MgScRh4 (F-43m)

MgScRh4 was built from MgLaRh4 (F-43m) by replacing La by Sc.

The geometry is from r2SCAN (our DFT code, 500 eV cutoff) under symmetry constraints. Values from PBEsol (our DFT code) follow a separate relaxation.

Computing times, on virtual CPUs of a shared AMD EPYC server
Method | k-points | One run
r2SCAN (our DFT code) | 9×9×9 | 47 s on 1 CPU
PBEsol (our DFT code) | 9×9×9 | 23 s on 1 CPU
TM (VASP) | 9×9×9 | not given
r2SCAN+rVV10 (VASP) | 9×9×9 | not given
HSE06 (our DFT code) | 7×7×7 | 42 s on 4 CPUs
HSE12+SOC (our DFT code) | 7×7×7 | 2.7 min on 16 CPUs
PBEsol+DMFT (w2dynamics) | 14×14×14 | not given
One run is the wall time to compute the 6-atom cell from scratch, at fixed geometry with those k-points, plus any analysis of its bands, orbitals and charges, which differs between methods. DMFT's k-points and times are for primitive cells, which can have fewer atoms, and one run covers its bands and all the iterations of its loop.

The plasma energy is the unscreened one, from the bands' slopes on the Fermi surface, which was sampled on a fine grid of its own, and not on the k-mesh. It is not the plasmon's energy, which is shifted by transitions between bands. Among metals that have been measured, Drude fits to optical data mostly come within 10% of such values for simple and noble metals. They are up to about 40% lower for transition metals and their compounds, and lower still for strongly correlated ones. The product ρλ of resistivity and mean free path follows from the Fermi surface alone, which was sampled on a fine grid of its own, and not on the k-mesh. It assumes one mean free path λ for all electrons, and gives neither ρ nor λ by itself. The smaller it is, the less resistivity a thin film's or wire's surfaces add. As a guide to real films it is rough: among metals that have been measured, fits to resistivity against thickness match it for some, and are larger for most, at times tenfold.

The crystal is cubic (F-43m). Its primitive cell in POSCAR format:
MgScRh4
1.0
0 3.6321 3.6321
3.6321 0 3.6321
3.6321 3.6321 0
Mg Rh Sc
1 4 1
Direct
0.75 0.75 0.75
0.3752 0.8744 0.3752
0.3752 0.3752 0.8744
0.3752 0.3752 0.3752
0.8744 0.3752 0.3752
0 0 0

Property | r2SCAN | PBEsol
Formation energy (eV/atom) | −0.534 | −0.476
Volume per atom (Å³) | 15.97 | 15.74
Drude plasma energy (mean over directions), in eV | 4.73 | 4.50
Resistivity times mean free path, ρλ (mean over directions), in 10⁻¹⁶ Ω m² | 11.0 | 11.2

It has no band gap in r2SCAN, and the states at the Fermi level are mainly Rh d. It has none in HSE06 or HSE12+SOC either. Dynamical mean-field theory (PBEsol+DMFT in w2dynamics; U = 4.5 eV and J = 0.67 eV on Rh d) describes the paramagnet at 600 K. Such results depend on U and J. The paramagnet is a Fermi liquid. It has a mass enhancement of 1.2 and no large unscreened d moment.

At 0 K, the machine-learned potential PET-OMAD-S finds it unstable, with imaginary vibration at the zone centre (down to 29i cm⁻¹).